Relaxed structures: Tl3VO4

In Tl3VO4, every Tl atom was replaced by K, Ag, In or Cs. Each began in the structure of Tl3VO4, and the atoms and the lattice relaxed within its symmetry.

Tl3VO4 (Imm2), relaxed in LDA (our DFT code):
{"group": "Imm2", "cell": {"a": 5.752, "b": 7.975, "c": 6.263}, "sites": [["O", "4c", 0.2492, 0.5, 0.8089], ["O", "4d", 0, 0.3238, 0.1119], ["Tl", "2a", 0, 0, 0.9913], ["Tl", "4d", 0, 0.2355, 0.485], ["V", "2b", 0, 0.5, 0.9593]]}

Tl3VO4 (Imm2), relaxed in SG4 (VASP):
{"group": "Imm2", "cell": {"a": 5.864, "b": 8.193, "c": 6.41}, "sites": [["O", "4c", 0.2462, 0.5, 0.8111], ["O", "4d", 0, 0.3275, 0.1107], ["Tl", "2a", 0, 0, 0.998], ["Tl", "4d", 0, 0.2331, 0.4801], ["V", "2b", 0, 0.5, 0.9603]]}

Tl3VO4 (Imm2), relaxed in HISS (our DFT code):
{"group": "Imm2", "cell": {"a": 5.849, "b": 8.229, "c": 6.633}, "sites": [["O", "4c", 0.2448, 0.5, 0.821], ["O", "4d", 0, 0.3317, 0.1059], ["Tl", "2a", 0, 0, 0.0147], ["Tl", "4d", 0, 0.2373, 0.4656], ["V", "2b", 0, 0.5, 0.9626]]}

Tl3VO4 (Imm2), relaxed in HSE06 (our DFT code):
{"group": "Imm2", "cell": {"a": 5.898, "b": 8.34, "c": 6.726}, "sites": [["O", "4c", 0.2437, 0.5, 0.8219], ["O", "4d", 0, 0.3328, 0.1056], ["Tl", "2a", 0, 0, 0.0181], ["Tl", "4d", 0, 0.2352, 0.4629], ["V", "2b", 0, 0.5, 0.9634]]}

K3VO4 (Imm2), unstable to distortion according to a learned potential, relaxed in PBEsol (GPAW):
{"group": "Imm2", "cell": {"a": 5.96, "b": 8.171, "c": 6.322}, "sites": [["K", "2a", 0, 0, 0.0053], ["K", "4d", 0, 0.232, 0.4899], ["O", "4c", 0.2335, 0.5, 0.8009], ["O", "4d", 0, 0.3251, 0.1089], ["V", "2b", 0, 0.5, 0.9575]]}

K3VO4 (Imm2), unstable to distortion according to a learned potential, relaxed in LDA (our DFT code):
{"group": "Imm2", "cell": {"a": 5.79, "b": 7.983, "c": 6.122}, "sites": [["K", "2a", 0, 0, 0.992], ["K", "4d", 0, 0.2335, 0.4984], ["O", "4c", 0.2377, 0.5, 0.7966], ["O", "4d", 0, 0.3217, 0.1115], ["V", "2b", 0, 0.5, 0.9573]]}

K3VO4 (Imm2), unstable to distortion according to a learned potential, relaxed in SG4 (VASP):
{"group": "Imm2", "cell": {"a": 6.018, "b": 8.244, "c": 6.406}, "sites": [["K", "2a", 0, 0, 0.0109], ["K", "4d", 0, 0.231, 0.4861], ["O", "4c", 0.2318, 0.5, 0.803], ["O", "4d", 0, 0.3267, 0.1076], ["V", "2b", 0, 0.5, 0.9578]]}

K3VO4 (Imm2), unstable to distortion according to a learned potential, relaxed in HISS (our DFT code):
{"group": "Imm2", "cell": {"a": 6.02, "b": 8.192, "c": 6.367}, "sites": [["K", "2a", 0, 0, 0.0121], ["K", "4d", 0, 0.2327, 0.4869], ["O", "4c", 0.2282, 0.5, 0.8038], ["O", "4d", 0, 0.3286, 0.1058], ["V", "2b", 0, 0.5, 0.9571]]}

K3VO4 (Imm2), unstable to distortion according to a learned potential, relaxed in HSE06 (our DFT code):
{"group": "Imm2", "cell": {"a": 6.05, "b": 8.254, "c": 6.391}, "sites": [["K", "2a", 0, 0, 0.0121], ["K", "4d", 0, 0.2326, 0.487], ["O", "4c", 0.2285, 0.5, 0.8033], ["O", "4d", 0, 0.3287, 0.1062], ["V", "2b", 0, 0.5, 0.9571]]}

Ag3VO4 (Imm2), unstable to distortion according to a learned potential, relaxed in r2SCAN (our DFT code):
{"group": "Imm2", "cell": {"a": 5.869, "b": 7.233, "c": 5.443}, "sites": [["Ag", "2a", 0, 0, 0.9549], ["Ag", "4d", 0, 0.2197, 0.5269], ["O", "4c", 0.2338, 0.5, 0.7694], ["O", "4d", 0, 0.3027, 0.1292], ["V", "2b", 0, 0.5, 0.9563]]}

Ag3VO4 (Imm2), unstable to distortion according to a learned potential, relaxed in PBEsol (GPAW):
{"group": "Imm2", "cell": {"a": 6.023, "b": 6.996, "c": 5.397}, "sites": [["Ag", "2a", 0, 0, 0.9589], ["Ag", "4d", 0, 0.215, 0.5276], ["O", "4c", 0.2287, 0.5, 0.7647], ["O", "4d", 0, 0.2973, 0.1322], ["V", "2b", 0, 0.5, 0.9543]]}

Ag3VO4 (Imm2), unstable to distortion according to a learned potential, relaxed in LDA (our DFT code):
{"group": "Imm2", "cell": {"a": 5.764, "b": 6.982, "c": 5.315}, "sites": [["Ag", "2a", 0, 0, 0.9488], ["Ag", "4d", 0, 0.2172, 0.5292], ["O", "4c", 0.2358, 0.5, 0.7637], ["O", "4d", 0, 0.2979, 0.1354], ["V", "2b", 0, 0.5, 0.9568]]}

Ag3VO4 (Imm2), unstable to distortion according to a learned potential, relaxed in SG4 (VASP):
{"group": "Imm2", "cell": {"a": 5.933, "b": 7.068, "c": 5.414}, "sites": [["Ag", "2a", 0, 0, 0.9564], ["Ag", "4d", 0, 0.2152, 0.527], ["O", "4c", 0.2317, 0.5, 0.7657], ["O", "4d", 0, 0.299, 0.1324], ["V", "2b", 0, 0.5, 0.9555]]}

In3VO4 (Imm2), unstable to distortion according to a learned potential, relaxed in LDA (our DFT code):
{"group": "Imm2", "cell": {"a": 5.675, "b": 7.523, "c": 6.374}, "sites": [["In", "2a", 0, 0, 0.9987], ["In", "4d", 0, 0.2426, 0.4618], ["O", "4c", 0.2362, 0, 0.3254], ["O", "4d", 0, 0.3146, 0.1137], ["V", "2b", 0, 0.5, 0.9617]]}

In3VO4 (Imm2), unstable to distortion according to a learned potential, relaxed in SG4 (VASP):
{"group": "Imm2", "cell": {"a": 5.74, "b": 7.616, "c": 6.482}, "sites": [["In", "2a", 0, 0, 0.9959], ["In", "4d", 0, 0.2425, 0.4612], ["O", "4c", 0.2388, 0, 0.3263], ["O", "4d", 0, 0.3156, 0.114], ["V", "2b", 0, 0.5, 0.9633]]}

In3VO4 (Imm2), unstable to distortion according to a learned potential, relaxed in HISS (our DFT code):
{"group": "Imm2", "cell": {"a": 5.742, "b": 7.589, "c": 6.904}, "sites": [["In", "2a", 0, 0, 0.9984], ["In", "4d", 0, 0.2445, 0.437], ["O", "4c", 0.2445, 0, 0.3444], ["O", "4d", 0, 0.3186, 0.1136], ["V", "2b", 0, 0.5, 0.9738]]}

In3VO4 (Imm2), unstable to distortion according to a learned potential, relaxed in HSE06 (our DFT code):
{"group": "Imm2", "cell": {"a": 5.777, "b": 7.652, "c": 7.003}, "sites": [["In", "2a", 0, 0, 0.0005], ["In", "4d", 0, 0.2442, 0.4356], ["O", "4c", 0.2458, 0, 0.3447], ["O", "4d", 0, 0.3187, 0.1133], ["V", "2b", 0, 0.5, 0.9746]]}

Cs3VO4 (Imm2), relaxed in LDA (our DFT code):
{"group": "Imm2", "cell": {"a": 6.122, "b": 8.575, "c": 6.611}, "sites": [["Cs", "2a", 0, 0, 0.9861], ["Cs", "4d", 0, 0.2403, 0.502], ["O", "4c", 0.2269, 0.5, 0.8073], ["O", "4d", 0, 0.3346, 0.1006], ["V", "2b", 0, 0.5, 0.9564]]}

Cs3VO4 (Imm2), relaxed in SG4 (VASP):
{"group": "Imm2", "cell": {"a": 6.326, "b": 8.845, "c": 6.803}, "sites": [["Cs", "2a", 0, 0, 0.9986], ["Cs", "4d", 0, 0.237, 0.496], ["O", "4c", 0.222, 0.5, 0.8098], ["O", "4d", 0, 0.3388, 0.098], ["V", "2b", 0, 0.5, 0.956]]}

Cs3VO4 (Imm2), relaxed in HISS (our DFT code):
{"group": "Imm2", "cell": {"a": 6.362, "b": 8.828, "c": 6.805}, "sites": [["Cs", "2a", 0, 0, 0.0005], ["Cs", "4d", 0, 0.2383, 0.4964], ["O", "4c", 0.2173, 0.5, 0.8113], ["O", "4d", 0, 0.3412, 0.0954], ["V", "2b", 0, 0.5, 0.9555]]}

Cs3VO4 (Imm2), held on the lattice of Tl3VO4, relaxed in r2SCAN (our DFT code):
{"group": "Imm2", "cell": {"a": 5.881, "b": 8.236, "c": 6.495}, "sites": [["Cs", "2a", 0, 0, 0.9605], ["Cs", "4d", 0, 0.2493, 0.5116], ["O", "4c", 0.234, 0.5, 0.8049], ["O", "4d", 0, 0.3291, 0.1055], ["V", "2b", 0, 0.5, 0.9575]]}

Cs3VO4 (Imm2), held on the lattice of Tl3VO4, relaxed in PBEsol (GPAW):
{"group": "Imm2", "cell": {"a": 5.84, "b": 8.138, "c": 6.405}, "sites": [["Cs", "2a", 0, 0, 0.9588], ["Cs", "4d", 0, 0.2494, 0.5125], ["O", "4c", 0.2364, 0.5, 0.8034], ["O", "4d", 0, 0.3268, 0.1071], ["V", "2b", 0, 0.5, 0.9574]]}

Cs3VO4 (Imm2), held on the lattice of Tl3VO4, relaxed in LDA (our DFT code):
{"group": "Imm2", "cell": {"a": 5.752, "b": 7.975, "c": 6.262}, "sites": [["Cs", "2a", 0, 0, 0.9546], ["Cs", "4d", 0, 0.2514, 0.514], ["O", "4c", 0.2392, 0.5, 0.8025], ["O", "4d", 0, 0.3242, 0.1085], ["V", "2b", 0, 0.5, 0.9576]]}

Cs3VO4 (Imm2), held on the lattice of Tl3VO4, relaxed in SG4 (VASP):
{"group": "Imm2", "cell": {"a": 5.864, "b": 8.196, "c": 6.401}, "sites": [["Cs", "2a", 0, 0, 0.9601], ["Cs", "4d", 0, 0.2485, 0.5126], ["O", "4c", 0.2358, 0.5, 0.8029], ["O", "4d", 0, 0.3275, 0.1069], ["V", "2b", 0, 0.5, 0.9573]]}

Cs3VO4 (Imm2), held on the lattice of Tl3VO4, relaxed in HISS (our DFT code):
{"group": "Imm2", "cell": {"a": 5.848, "b": 8.231, "c": 6.633}, "sites": [["Cs", "2a", 0, 0, 0.968], ["Cs", "4d", 0, 0.2488, 0.5077], ["O", "4c", 0.2318, 0.5, 0.8086], ["O", "4d", 0, 0.3316, 0.1022], ["V", "2b", 0, 0.5, 0.9573]]}

Cs3VO4 (Imm2), held on the lattice of Tl3VO4, relaxed in HSE06 (our DFT code):
{"group": "Imm2", "cell": {"a": 5.898, "b": 8.347, "c": 6.721}, "sites": [["Cs", "2a", 0, 0, 0.9731], ["Cs", "4d", 0, 0.2469, 0.5053], ["O", "4c", 0.2316, 0.5, 0.8095], ["O", "4d", 0, 0.3327, 0.1012], ["V", "2b", 0, 0.5, 0.9572]]}
